Relaxed structures: CaAl2O4

In CaAl2O4, one Ca atom in 4 was replaced by V, Cd or Pb. All runs used one cell of 28 atoms, in which the atoms and the lattice relaxed.

V substituting for Ca in CaAl2O4 (P21/m), 1 in 4, spin-polarized, relaxed in HSE06:
28
Lattice="-5.5418 3.7469 0.0941 5.5418 3.7469 -0.0941 1.4868 3.7469 -6.9055" pbc="T T T"
O -0.623 6.557 -6.385
O 2.161 6.557 -6.367
O 4.946 6.557 -6.45
O 2.164 10.304 -6.363
Al 2.183 4.673 -6.139
Al 2.183 8.441 -6.139
Al -0.608 4.691 -5.982
Al -0.608 8.424 -5.982
O 0.859 4.708 -4.787
O 3.529 4.747 -4.817
O 0.859 8.406 -4.787
O 3.529 8.367 -4.817
V 2.451 6.557 -4.219
Ca -3.454 6.557 -3.851
Ca 4.969 4.64 -3.023
Ca -0.572 4.728 -2.928
O 3.453 6.557 -2.217
O 0.623 2.81 -2.078
O -2.066 6.557 -2.057
O 0.589 6.557 -2.05
Al 2.066 6.557 -0.982
Al 2.084 2.81 -0.91
Al -0.756 2.81 -0.776
Al -0.737 6.557 -0.744
O -0.718 0.945 -0.489
O -0.718 4.676 -0.489
O 2.055 4.68 -0.517
O -3.487 4.688 -0.423

V substituting for Ca in CaAl2O4 (P21/m), 1 in 4, spin-polarized, relaxed in PBEsol:
28
Lattice="-5.5537 3.7472 0.1024 5.5537 3.7472 -0.1024 1.5005 3.7472 -6.8985" pbc="T T T"
O -0.617 6.558 -6.368
O 2.178 6.558 -6.353
O 4.967 6.558 -6.441
O 2.179 10.305 -6.347
Al 2.196 4.674 -6.127
Al 2.196 8.442 -6.127
Al -0.598 4.691 -5.966
Al -0.598 8.424 -5.966
O 0.876 4.708 -4.766
O 3.543 4.757 -4.8
O 0.876 8.407 -4.766
O 3.543 8.358 -4.8
V 2.511 6.558 -4.229
Ca -3.467 6.558 -3.833
Ca 4.99 4.638 -3.032
Ca -0.564 4.73 -2.929
O 3.459 6.558 -2.239
O 0.62 2.81 -2.088
O -2.072 6.558 -2.065
O 0.578 6.558 -2.056
Al 2.065 6.558 -1.001
Al 2.087 2.81 -0.92
Al -0.763 2.81 -0.783
Al -0.742 6.558 -0.747
O -0.723 0.946 -0.493
O -0.723 4.675 -0.493
O 2.058 4.68 -0.524
O -3.495 4.688 -0.422

V substituting for Ca in CaAl2O4 (P21/m), 1 in 4, spin-polarized, relaxed in r2SCAN:
28
Lattice="-5.5524 3.7411 0.0905 5.5524 3.7411 -0.0905 1.485 3.7411 -6.9114" pbc="T T T"
O 4.952 6.547 -6.452
O -0.628 6.547 -6.39
O 2.16 6.547 -6.369
O 2.163 10.288 -6.367
Al 2.183 4.666 -6.142
Al 2.183 8.428 -6.142
Al -0.614 4.684 -5.985
Al -0.614 8.41 -5.985
O 0.856 4.702 -4.789
O 3.529 4.738 -4.819
O 0.856 8.392 -4.789
O 3.529 8.355 -4.819
V 2.443 6.547 -4.215
Ca -3.461 6.547 -3.852
Ca 4.974 4.635 -3.027
Ca -0.579 4.718 -2.936
O 3.462 6.547 -2.218
O 0.626 2.806 -2.08
O -2.067 6.547 -2.062
O 0.592 6.547 -2.055
Al 2.071 6.547 -0.988
Al 2.089 2.806 -0.914
Al -0.756 2.806 -0.778
Al -0.736 6.547 -0.748
O -0.718 0.943 -0.491
O -0.718 4.668 -0.491
O 2.059 4.672 -0.518
O -3.493 4.68 -0.428

V substituting for Ca in CaAl2O4 (P21/m), 1 in 4, spin-polarized, relaxed in r2SCAN+rVV10:
28
Lattice="-5.5424 3.7308 0.0849 5.5424 3.7308 -0.0849 1.4758 3.7308 -6.8914" pbc="T T T"
O -0.634 6.529 -6.369
O 4.937 6.529 -6.425
O 2.15 6.529 -6.349
O 2.153 10.26 -6.348
Al 2.173 4.654 -6.123
Al 2.173 8.404 -6.123
Al -0.619 4.671 -5.966
Al -0.619 8.387 -5.966
O 0.849 4.691 -4.771
O 3.514 4.723 -4.8
O 3.514 8.334 -4.8
O 0.849 8.366 -4.771
V 2.42 6.529 -4.194
Ca -3.456 6.529 -3.845
Ca 4.959 4.624 -3.015
Ca -0.584 4.703 -2.93
O 3.458 6.529 -2.212
O 0.625 2.798 -2.077
O -2.06 6.529 -2.062
O 0.594 6.529 -2.057
Al 2.068 6.529 -0.986
Al 2.086 2.798 -0.912
Al -0.754 2.798 -0.777
Al -0.733 6.529 -0.748
O -0.716 0.94 -0.492
O -0.716 4.656 -0.492
O 2.057 4.659 -0.519
O -3.485 4.667 -0.434

Cd substituting for Ca in CaAl2O4 (P21/m), 1 in 4, relaxed in HSE06:
28
Lattice="-5.548 3.7544 0.0087 5.548 3.7544 -0.0087 1.3826 3.7544 -6.9088" pbc="T T T"
O -0.702 6.57 -6.417
O 2.076 6.57 -6.405
O 4.847 6.57 -6.417
O 2.074 10.324 -6.399
Al 2.093 4.703 -6.124
Al 2.093 8.437 -6.124
Al -0.717 4.694 -6.025
Al -0.717 8.446 -6.025
O -2.128 4.701 -4.786
O 0.729 4.69 -4.816
O 3.42 4.685 -4.795
O 0.729 8.451 -4.816
Ca -3.474 6.57 -3.943
Cd 2.071 6.57 -3.93
Ca -0.69 4.695 -2.96
Ca 4.858 4.691 -2.968
O 0.651 2.816 -2.095
O -2.032 6.57 -2.112
O 0.66 6.57 -2.097
O 3.503 6.57 -2.126
Al 2.1 2.816 -0.893
Al 2.096 6.57 -0.893
Al -0.708 2.816 -0.777
Al -0.711 6.57 -0.769
O -0.693 0.939 -0.515
O -3.464 4.694 -0.487
O -0.693 4.692 -0.515
O 2.084 4.691 -0.496

Cd substituting for Ca in CaAl2O4 (P21/m), 1 in 4, relaxed in PBEsol:
28
Lattice="-5.5604 3.7569 0.0078 5.5604 3.7569 -0.0078 1.3845 3.7569 -6.9026" pbc="T T T"
O -0.704 6.575 -6.405
O 2.081 6.575 -6.395
O 4.856 6.575 -6.404
O 2.078 10.331 -6.387
Al 2.097 4.706 -6.11
Al 2.097 8.443 -6.11
Al -0.72 4.697 -6.013
Al -0.72 8.452 -6.013
O -2.135 4.711 -4.767
O 0.73 4.687 -4.798
O 3.425 4.681 -4.775
O 0.73 8.462 -4.798
Ca -3.482 6.575 -3.934
Cd 2.074 6.575 -3.924
Ca -0.692 4.699 -2.962
Ca 4.869 4.694 -2.969
O 0.65 2.818 -2.108
O -2.034 6.575 -2.125
O 0.658 6.575 -2.106
O 3.515 6.575 -2.136
Al 2.105 2.818 -0.901
Al 2.1 6.575 -0.901
Al -0.709 2.818 -0.783
Al -0.713 6.575 -0.774
O -0.695 0.94 -0.521
O -3.471 4.697 -0.493
O -0.695 4.696 -0.521
O 2.089 4.695 -0.501

Cd substituting for Ca in CaAl2O4 (P21/m), 1 in 4, relaxed in r2SCAN:
28
Lattice="-5.5593 3.7492 0.0086 5.5593 3.7492 -0.0086 1.3852 3.7492 -6.9169" pbc="T T T"
O -0.703 6.561 -6.423
O 2.08 6.561 -6.412
O 4.857 6.561 -6.424
O 2.078 10.31 -6.405
Al 2.097 4.696 -6.13
Al 2.097 8.426 -6.13
Al -0.719 4.688 -6.029
Al -0.719 8.435 -6.029
O -2.133 4.696 -4.791
O 0.73 4.682 -4.821
O 3.426 4.677 -4.8
O 0.73 8.441 -4.821
Ca -3.482 6.561 -3.942
Cd 2.075 6.561 -3.932
Ca -0.691 4.689 -2.967
Ca 4.868 4.684 -2.976
O 0.652 2.812 -2.099
O -2.036 6.561 -2.115
O 0.66 6.561 -2.099
O 3.512 6.561 -2.128
Al 2.105 2.812 -0.897
Al 2.1 6.561 -0.897
Al -0.709 2.812 -0.779
Al -0.712 6.561 -0.771
O -0.694 0.938 -0.517
O -3.471 4.688 -0.489
O -0.694 4.686 -0.517
O 2.088 4.685 -0.497

Cd substituting for Ca in CaAl2O4 (P21/m), 1 in 4, relaxed in r2SCAN+rVV10:
28
Lattice="-5.55 3.7391 0.0083 5.55 3.7391 -0.0083 1.3826 3.7391 -6.8995" pbc="T T T"
O -0.702 6.543 -6.403
O 2.076 6.543 -6.394
O 4.848 6.543 -6.403
O 2.074 10.283 -6.387
Al 2.093 4.683 -6.114
Al 2.093 8.404 -6.114
Al -0.718 4.675 -6.011
Al -0.718 8.412 -6.011
O -2.13 4.684 -4.776
O 0.73 4.669 -4.805
O 3.42 4.664 -4.784
O 0.73 8.418 -4.805
Ca -3.476 6.543 -3.931
Cd 2.071 6.543 -3.922
Ca -0.69 4.676 -2.961
Ca 4.86 4.672 -2.969
O 0.65 2.804 -2.097
O -2.032 6.543 -2.113
O 0.658 6.543 -2.097
O 3.507 6.543 -2.125
Al 2.101 2.804 -0.898
Al 2.096 6.543 -0.898
Al -0.708 2.804 -0.778
Al -0.711 6.543 -0.77
O -0.693 0.935 -0.517
O -3.465 4.675 -0.492
O -0.693 4.674 -0.517
O 2.085 4.673 -0.5

Pb substituting for Ca in CaAl2O4 (P21/m), 1 in 4, relaxed in HSE06:
28
Lattice="-5.5784 3.7801 0.0099 5.5784 3.7801 -0.0099 1.3915 3.7801 -7.038" pbc="T T T"
O 2.098 6.615 -6.565
O 4.852 6.615 -6.572
O -0.685 6.615 -6.532
O 2.087 10.395 -6.524
Al 2.106 4.706 -6.266
Al 2.106 8.524 -6.266
Al -0.718 4.726 -6.153
Al -0.718 8.504 -6.153
O 0.715 4.65 -4.947
O 3.459 4.659 -4.925
O -2.12 4.791 -4.915
O 0.715 8.58 -4.947
Ca -3.492 6.615 -4.035
Pb 2.079 6.615 -3.997
Ca -0.694 4.725 -2.994
Ca 4.884 4.725 -3.003
O -2.015 2.835 -2.073
O 0.662 2.835 -2.13
O -2.054 6.615 -2.143
O 0.623 6.615 -2.049
Al 2.108 2.835 -0.919
Al 2.113 6.615 -0.865
Al -0.697 2.835 -0.771
Al -0.733 6.615 -0.768
O -0.696 0.943 -0.512
O -3.482 4.717 -0.488
O -0.696 4.727 -0.512
O 2.096 4.733 -0.498

Pb substituting for Ca in CaAl2O4 (P21/m), 1 in 4, relaxed in PBEsol:
28
Lattice="-5.5915 3.7816 0.0087 5.5915 3.7816 -0.0087 1.3932 3.7816 -7.0282" pbc="T T T"
O 2.104 6.618 -6.554
O 4.859 6.618 -6.555
O -0.687 6.618 -6.518
O 2.091 10.4 -6.508
Al 2.11 4.709 -6.248
Al 2.11 8.527 -6.248
Al -0.722 4.728 -6.138
Al -0.722 8.508 -6.138
O 0.715 4.646 -4.925
O 3.465 4.653 -4.902
O -2.126 4.801 -4.893
O 0.715 8.59 -4.925
Ca -3.501 6.618 -4.023
Pb 2.082 6.618 -3.984
Ca -0.697 4.728 -2.998
Ca 4.895 4.726 -3.007
O -2.056 6.618 -2.156
O -2.016 2.836 -2.084
O 0.661 2.836 -2.143
O 0.62 6.618 -2.058
Al 2.113 2.836 -0.927
Al 2.118 6.618 -0.871
Al -0.697 2.836 -0.777
Al -0.736 6.618 -0.773
O -0.698 0.943 -0.518
O -3.49 4.719 -0.495
O -0.698 4.729 -0.518
O 2.102 4.735 -0.503

Pb substituting for Ca in CaAl2O4 (P21/m), 1 in 4, relaxed in r2SCAN:
28
Lattice="-5.5897 3.7742 0.0097 5.5897 3.7742 -0.0097 1.3941 3.7742 -7.0475" pbc="T T T"
O 2.102 6.605 -6.574
O 4.861 6.605 -6.58
O -0.685 6.605 -6.54
O 2.091 10.379 -6.532
Al 2.11 4.699 -6.273
Al 2.11 8.511 -6.273
Al -0.72 4.718 -6.159
Al -0.72 8.491 -6.159
O 0.716 4.639 -4.954
O 0.716 8.57 -4.954
O 3.466 4.648 -4.932
O -2.124 4.787 -4.922
Ca -3.499 6.605 -4.035
Pb 2.082 6.605 -3.992
Ca -0.696 4.718 -3.005
Ca 4.894 4.718 -3.015
O -2.018 2.831 -2.074
O 0.663 2.831 -2.134
O -2.058 6.605 -2.147
O 0.623 6.605 -2.051
Al 2.112 2.831 -0.923
Al 2.117 6.605 -0.867
Al -0.698 2.831 -0.773
Al -0.734 6.605 -0.771
O -0.697 0.941 -0.514
O -3.49 4.709 -0.49
O -0.697 4.72 -0.514
O 2.1 4.726 -0.5

Pb substituting for Ca in CaAl2O4 (P21/m), 1 in 4, relaxed in r2SCAN+rVV10:
28
Lattice="-5.5806 3.7633 0.0094 5.5806 3.7633 -0.0094 1.3914 3.7633 -7.0293" pbc="T T T"
O 2.099 6.586 -6.555
O 4.852 6.586 -6.559
O -0.684 6.586 -6.519
O 2.088 10.349 -6.513
Al 2.106 4.686 -6.255
Al 2.106 8.486 -6.255
Al -0.719 4.704 -6.14
Al -0.719 8.467 -6.14
O 0.715 4.625 -4.937
O 3.46 4.633 -4.916
O -2.121 4.775 -4.906
O 0.715 8.547 -4.937
Ca -3.494 6.586 -4.022
Pb 2.078 6.586 -3.979
Ca -0.694 4.704 -3
Ca 4.886 4.704 -3.009
O -2.014 2.823 -2.071
O 0.661 2.823 -2.133
O -2.054 6.586 -2.145
O 0.621 6.586 -2.048
Al 2.108 2.823 -0.924
Al 2.114 6.586 -0.867
Al -0.696 2.823 -0.772
Al -0.734 6.586 -0.77
O -0.696 0.938 -0.515
O -3.484 4.696 -0.494
O -0.696 4.707 -0.515
O 2.097 4.712 -0.503
